In2AlSbAs2 (P3m1)

This crystal was derived from In2AlPAs2 (P3m1; itself made from InAs by substitution) by replacing P by Sb.

Method
The geometry is from PBEsol (VASP, 520 eV cutoff) under symmetry constraints. Values from the machine-learned potential PET-OMAD-S follow a separate relaxation.

Computing times, on virtual CPUs of a shared server
Method | k-points | One run
PBEsol (VASP) | 7×7×2 | not given
r2SCAN (GPAW) | 7×7×2 | 2 min on 2 CPUs
PET-OMAD-S | n/a | under 1 s on 1 CPU
One run is the wall time to compute the 6-atom cell from scratch, at fixed geometry with those k-points, plus any analysis of its bands, orbitals and charges, which differs between methods.

Properties
Method | Formation energy (eV/atom) | Volume per atom (Å³) | Bulk modulus (GPa)
PBEsol | −0.171 | 28.39 | n/a
PET-OMAD-S | −0.176 | 28.32 | 51

It has no band gap in PBEsol.

Stability
At 0 K, PET-OMAD-S finds no imaginary vibration in a supercell of 24 atoms.

Structure
The crystal is trigonal (P3m1). Its primitive cell in POSCAR format:
In2AlSbAs2
1.0
4.309 0 0
-2.1545 3.7317 0
0 0 10.5921
Al Sb As In
1 1 2 2
Direct
0 0 0.2502
0.6667 0.3333 0.6703
0 0 0.0184
0.3333 0.6667 0.3136
0.6667 0.3333 0.9351
0.3333 0.6667 0.5625

Al has 4 As at 2.46 to 2.58 Å.